Relaxed structures: CdSnPAs

In CdSnPAs, one P atom in 10 was replaced by S, Se or Bi. All runs used one cell of 40 atoms, in which the atoms and the lattice relaxed.

CdSnPAs (P1), relaxed in r2SCAN:
40
Lattice="8.5066 4.2717 -5.894 4.2359 -8.5393 -5.8973 -4.2963 8.5389 -5.9028" pbc="T T T"
As 8.539 3.205 -16.223
Cd 6.331 3.116 -14.748
Sn 6.427 7.498 -14.744
P 6.368 1.017 -13.265
As 2.152 1.066 -13.278
As 6.421 5.337 -13.275
Sn 4.306 1.044 -11.795
Cd 8.48 1.157 -11.797
Cd 4.213 5.426 -11.8
Sn 4.308 9.584 -11.795
As 8.568 -1.064 -10.323
P 4.249 -1.016 -10.317
As 4.301 3.205 -10.326
P -0.018 3.253 -10.32
P 8.518 3.255 -10.314
P 4.251 7.524 -10.317
Cd 2.094 3.115 -8.851
Sn 6.454 -5.312 -8.844
Cd 6.361 -1.154 -8.848
Sn 2.187 -1.043 -8.847
Sn 6.456 3.228 -8.844
Cd 6.362 7.386 -8.847
Sn 2.189 7.497 -8.847
P 6.397 -3.253 -7.366
As 2.181 -3.204 -7.378
P 2.13 1.016 -7.368
As 6.45 1.067 -7.375
P -2.137 5.285 -7.371
As 2.183 5.336 -7.378
P 6.399 5.287 -7.365
Cd 4.241 -7.384 -5.9
Sn 4.335 -3.226 -5.895
Sn 0.068 1.043 -5.898
Cd 4.243 1.156 -5.9
Sn 4.337 5.314 -5.895
Cd -0.024 5.426 -5.903
As 4.33 -1.065 -4.426
As 0.063 3.204 -4.429
P 4.28 3.254 -4.417
Cd 2.123 -1.155 -2.951

CdSnPAs (P1), relaxed in PBEsol:
40
Lattice="8.4524 4.2457 -5.8737 4.2072 -8.4851 -5.8778 -4.2682 8.4844 -5.8835" pbc="T T T"
As 8.467 3.205 -16.17
Cd 6.288 3.089 -14.699
Sn 6.387 7.451 -14.694
P 6.342 1.024 -13.22
As 6.364 5.285 -13.232
Sn 4.279 1.038 -11.755
Cd 8.424 1.158 -11.758
Cd 4.184 5.4 -11.761
Sn 4.282 9.525 -11.755
P 4.236 -1.022 -10.282
As 8.496 -1.038 -10.289
P -0.003 3.219 -10.285
As 4.257 3.203 -10.292
P 8.479 3.222 -10.278
P 4.239 7.464 -10.282
Sn 6.413 -5.278 -8.814
Cd 6.317 -1.154 -8.818
Sn 2.174 -1.037 -8.818
Cd 2.078 3.088 -8.821
Sn 6.416 3.208 -8.814
Cd 6.32 7.333 -8.818
Sn 2.177 7.45 -8.817
As 2.151 -3.202 -7.355
As 6.393 1.042 -7.351
As 2.154 5.284 -7.354
As -2.085 9.525 -7.357
P 6.371 -3.219 -7.34
P 2.132 1.023 -7.343
P -2.107 5.264 -7.346
P 6.374 5.267 -7.339
Cd 4.21 -7.329 -5.881
Sn 4.308 -3.204 -5.875
Sn 0.069 1.037 -5.878
Cd 4.213 1.157 -5.881
Sn 4.311 5.282 -5.874
Cd -0.026 5.399 -5.884
As 4.286 -1.039 -4.412
As 0.047 3.202 -4.415
P 4.268 3.221 -4.401
Cd 2.107 -1.155 -2.941

S substituting for P in CdSnPAs (P1), 1 in 10, relaxed in r2SCAN:
40
Lattice="8.5251 4.312 -5.9571 4.2388 -8.5184 -5.8962 -4.289 8.5741 -5.9753" pbc="T T T"
As 8.579 3.297 -16.364
Cd 6.36 3.217 -14.893
Sn 6.448 7.593 -14.863
As 2.172 1.146 -13.366
P 6.449 1.121 -13.405
As 6.434 5.419 -13.395
Sn 4.373 1.151 -11.943
Cd 8.5 1.223 -11.862
Cd 4.229 5.465 -11.908
Sn 4.317 9.637 -11.921
As 8.578 -1 -10.393
P -0.005 3.304 -10.376
As 4.312 3.262 -10.394
P 8.54 3.332 -10.404
P 4.272 7.574 -10.437
S 4.219 -0.938 -10.35
Sn 2.212 7.56 -8.959
Sn 6.46 -5.277 -8.895
Cd 2.101 3.156 -8.907
Sn 6.481 3.29 -8.923
Cd 6.363 7.415 -8.945
Sn 2.135 -1.059 -8.822
Cd 6.431 -1.135 -8.849
As 2.207 5.407 -7.455
As 2.189 -3.224 -7.366
P 6.395 -3.23 -7.393
P 2.139 1.056 -7.415
As 6.447 1.121 -7.444
P 6.432 5.343 -7.432
P -2.141 5.359 -7.437
Sn 4.362 5.348 -5.962
Cd -0.001 5.396 -6.004
Cd 4.261 -7.355 -5.9
Sn 4.349 -3.213 -5.889
Sn 0.061 1.077 -5.945
Cd 4.251 1.178 -5.939
As 0.044 3.239 -4.466
P 4.291 3.291 -4.474
As 4.328 -1.033 -4.447
Cd 2.12 -1.126 -2.965

S substituting for P in CdSnPAs (P1), 1 in 10, relaxed in PBEsol:
40
Lattice="8.4567 4.2802 -5.9255 4.2035 -8.4625 -5.8718 -4.2664 8.5158 -5.9569" pbc="T T T"
As 8.477 3.286 -16.3
Cd 6.295 3.177 -14.818
Sn 6.385 7.535 -14.799
As 2.123 1.109 -13.316
P 6.396 1.113 -13.335
As 6.359 5.359 -13.337
Sn 4.318 1.154 -11.891
Cd 4.178 5.434 -11.861
Sn 4.27 9.564 -11.873
Cd 8.431 1.224 -11.816
As 8.496 -0.974 -10.352
P 8.488 3.296 -10.356
P 4.242 7.505 -10.388
S 4.194 -0.935 -10.32
P -0.003 3.27 -10.341
As 4.252 3.262 -10.345
Sn 6.412 -5.249 -8.853
Cd 2.065 3.128 -8.871
Sn 6.428 3.26 -8.883
Cd 6.304 7.351 -8.909
Sn 2.181 7.499 -8.918
Cd 6.366 -1.136 -8.827
Sn 2.105 -1.046 -8.795
As 2.158 -3.219 -7.353
P 6.359 -3.197 -7.365
P 2.137 1.065 -7.386
As 6.378 1.089 -7.412
P -2.115 5.331 -7.406
As 2.171 5.345 -7.42
P 6.394 5.315 -7.399
Cd -0.01 5.371 -5.971
Cd 4.217 -7.299 -5.873
Sn 4.313 -3.188 -5.867
Sn 0.058 1.072 -5.924
Cd 4.214 1.177 -5.912
Sn 4.328 5.311 -5.932
As 4.277 -1.008 -4.429
As 0.031 3.232 -4.445
P 4.279 3.253 -4.448
Cd 2.1 -1.137 -2.953

Se substituting for P in CdSnPAs (P1), 1 in 10, relaxed in r2SCAN:
40
Lattice="8.5406 4.3238 -5.9684 4.2446 -8.5337 -5.9044 -4.2995 8.5937 -5.9931" pbc="T T T"
As 8.577 3.325 -16.401
Cd 6.358 3.239 -14.936
Sn 6.46 7.604 -14.905
P 6.462 1.141 -13.444
As 2.166 1.164 -13.417
As 6.438 5.435 -13.422
Sn 4.375 1.221 -12.012
Cd 8.5 1.224 -11.873
Cd 4.24 5.492 -11.921
Sn 4.329 9.67 -11.939
P 4.277 7.605 -10.455
Se 4.257 -0.952 -10.384
As 8.604 -1.007 -10.416
P -0.003 3.315 -10.401
As 4.323 3.29 -10.412
P 8.553 3.337 -10.419
Cd 6.362 7.438 -8.954
Sn 2.21 7.583 -8.983
Sn 6.46 -5.274 -8.921
Cd 2.105 3.151 -8.937
Sn 6.495 3.296 -8.935
Sn 2.082 -1.053 -8.802
Cd 6.52 -1.136 -8.802
P -2.158 5.364 -7.475
As 2.229 5.412 -7.497
As 2.179 -3.231 -7.364
P 6.411 -3.249 -7.385
P 2.127 1.07 -7.411
As 6.464 1.135 -7.436
P 6.444 5.356 -7.448
Cd 0.001 5.331 -6.088
Sn 4.369 5.356 -5.98
Cd 4.271 -7.36 -5.915
Sn 4.352 -3.216 -5.895
Sn 0.045 1.077 -5.946
Cd 4.251 1.179 -5.948
As 4.335 -1.032 -4.455
As 0.027 3.24 -4.472
P 4.29 3.301 -4.488
Cd 2.125 -1.13 -2.974

Se substituting for P in CdSnPAs (P1), 1 in 10, relaxed in PBEsol:
40
Lattice="8.473 4.2925 -5.9367 4.2086 -8.4788 -5.8814 -4.2758 8.5349 -5.9736" pbc="T T T"
As 8.476 3.313 -16.337
Cd 6.295 3.199 -14.862
Sn 6.397 7.546 -14.841
P 6.41 1.134 -13.377
As 6.365 5.375 -13.364
Sn 4.321 1.223 -11.96
Cd 4.192 5.46 -11.873
Sn 4.285 9.599 -11.89
Cd 8.429 1.226 -11.828
Se 4.231 -0.952 -10.351
As 8.522 -0.982 -10.378
P -0.001 3.28 -10.366
As 4.263 3.289 -10.362
P 8.502 3.3 -10.371
P 4.25 7.537 -10.407
Sn 6.412 -5.247 -8.879
Cd 2.069 3.122 -8.9
Sn 6.443 3.266 -8.895
Cd 6.304 7.374 -8.916
Sn 2.181 7.523 -8.942
Cd 6.461 -1.137 -8.774
Sn 2.052 -1.04 -8.775
As 2.195 5.35 -7.464
As -2.091 9.604 -7.484
As 2.146 -3.227 -7.351
P 6.376 -3.217 -7.355
P 2.123 1.078 -7.383
As 6.395 1.104 -7.403
P -2.132 5.336 -7.445
P 6.407 5.328 -7.414
Cd -0.008 5.302 -6.056
Cd 4.226 -7.304 -5.89
Sn 4.315 -3.192 -5.875
Sn 0.042 1.07 -5.924
Cd 4.212 1.177 -5.921
Sn 4.336 5.318 -5.949
P 4.277 3.261 -4.462
As 4.285 -1.008 -4.438
As 0.015 3.232 -4.449
Cd 2.107 -1.139 -2.962

Bi substituting for P in CdSnPAs (P1), 1 in 10, relaxed in r2SCAN:
40
Lattice="8.5717 4.321 -5.9522 4.247 -8.5744 -5.9403 -4.2983 8.5849 -5.9548" pbc="T T T"
As 8.601 3.31 -16.354
Cd 6.364 3.213 -14.944
Sn 6.501 7.547 -14.915
P 6.444 1.118 -13.46
As 6.462 5.403 -13.4
Sn 4.371 1.186 -12.006
Cd 8.473 1.172 -11.861
Cd 4.288 5.505 -11.863
Sn 4.387 9.711 -11.861
Bi 4.451 -1.161 -10.407
As 8.641 -1.075 -10.42
P 0.016 3.279 -10.403
As 4.36 3.277 -10.421
P 8.566 3.283 -10.391
P 4.304 7.626 -10.41
Sn 6.448 -5.285 -8.952
Cd 2.147 3.09 -8.958
Sn 2.226 7.592 -8.95
Sn 6.508 3.276 -8.913
Cd 6.389 7.479 -8.885
Sn 2.108 -1.045 -8.806
Cd 6.698 -1.125 -8.64
As 6.475 -7.441 -7.485
P -2.198 5.309 -7.515
As 2.271 5.372 -7.544
P 2.09 1.045 -7.376
As 6.504 1.158 -7.353
P 6.455 5.344 -7.426
P 6.439 -3.309 -7.348
As 2.133 -3.226 -7.348
Cd -0.019 5.18 -6.222
Cd 4.28 -7.392 -5.967
Sn 4.368 5.347 -5.972
Sn 4.338 -3.234 -5.922
Sn 0.025 1.035 -5.912
Cd 4.23 1.166 -5.938
As 4.352 -1.058 -4.463
As 0.009 3.206 -4.461
P 4.271 3.298 -4.481
Cd 2.136 -1.12 -2.983

Bi substituting for P in CdSnPAs (P1), 1 in 10, relaxed in PBEsol:
40
Lattice="8.5189 4.2987 -5.9333 4.2171 -8.5174 -5.9176 -4.2683 8.5314 -5.9375" pbc="T T T"
As 8.533 3.322 -16.3
Cd 6.323 3.193 -14.895
Sn 6.465 7.507 -14.868
P 6.415 1.132 -13.413
As 6.407 5.359 -13.359
Sn 4.342 1.19 -11.964
Cd 8.413 1.178 -11.825
Cd 4.262 5.489 -11.827
Sn 4.361 9.66 -11.821
Bi 4.446 -1.158 -10.37
As 8.571 -1.043 -10.386
P 0.035 3.251 -10.367
As 4.316 3.286 -10.387
P 8.529 3.254 -10.358
P 4.294 7.574 -10.374
Sn 6.406 -5.252 -8.922
Cd 2.133 3.063 -8.926
Sn 6.469 3.258 -8.886
Cd 6.349 7.426 -8.857
Sn 2.214 7.548 -8.922
Sn 2.098 -1.039 -8.78
Cd 6.67 -1.126 -8.599
P -2.173 5.292 -7.491
As 2.247 5.323 -7.524
P 2.092 1.051 -7.353
P 6.433 5.326 -7.402
P 6.411 -3.281 -7.316
As 2.101 -3.222 -7.324
As 6.446 1.138 -7.328
Cd -0.019 5.151 -6.209
Sn 4.345 5.316 -5.953
Cd 4.249 -7.331 -5.946
Sn 4.308 -3.209 -5.9
Sn 0.025 1.03 -5.893
Cd 4.2 1.169 -5.92
P 4.261 3.265 -4.466
As 4.307 -1.029 -4.449
As -0.007 3.207 -4.449
Cd 2.119 -1.119 -2.974
As 2.198 1.106 -1.54
